Relaxed structures: NbWS4

In NbWS4, every W atom was replaced by Mo or Re. Each began in the structure of NbWS4, and the atoms and the lattice relaxed within its symmetry.

NbWS4 (R3m), relaxed in r2SCAN+D3(BJ) (VASP):
{"group": "R3m", "cell": {"a": 3.248, "c": 36.355}, "sites": [["Nb", "3a", 0, 0, 0.4998], ["S", "3a", 0, 0, 0.2908], ["S", "3a", 0, 0, 0.375], ["S", "3a", 0, 0, 0.7896], ["S", "3a", 0, 0, 0.8765], ["W", "3a", 0, 0, 0.9996]]}

NbWS4 (R3m), relaxed in rev-vdW-DF2 (VASP):
{"group": "R3m", "cell": {"a": 3.246, "c": 36.244}, "sites": [["Nb", "3a", 0, 0, 0.5002], ["S", "3a", 0, 0, 0.123], ["S", "3a", 0, 0, 0.2109], ["S", "3a", 0, 0, 0.6244], ["S", "3a", 0, 0, 0.7098], ["W", "3a", 0, 0, 0.0004]]}

NbMoS4 (R3m), relaxed in rev-vdW-DF2 (VASP):
{"group": "R3m", "cell": {"a": 3.247, "c": 36.042}, "sites": [["Mo", "3a", 0, 0, 0.0004], ["Nb", "3a", 0, 0, 0.5002], ["S", "3a", 0, 0, 0.1227], ["S", "3a", 0, 0, 0.2112], ["S", "3a", 0, 0, 0.6244], ["S", "3a", 0, 0, 0.7098]]}
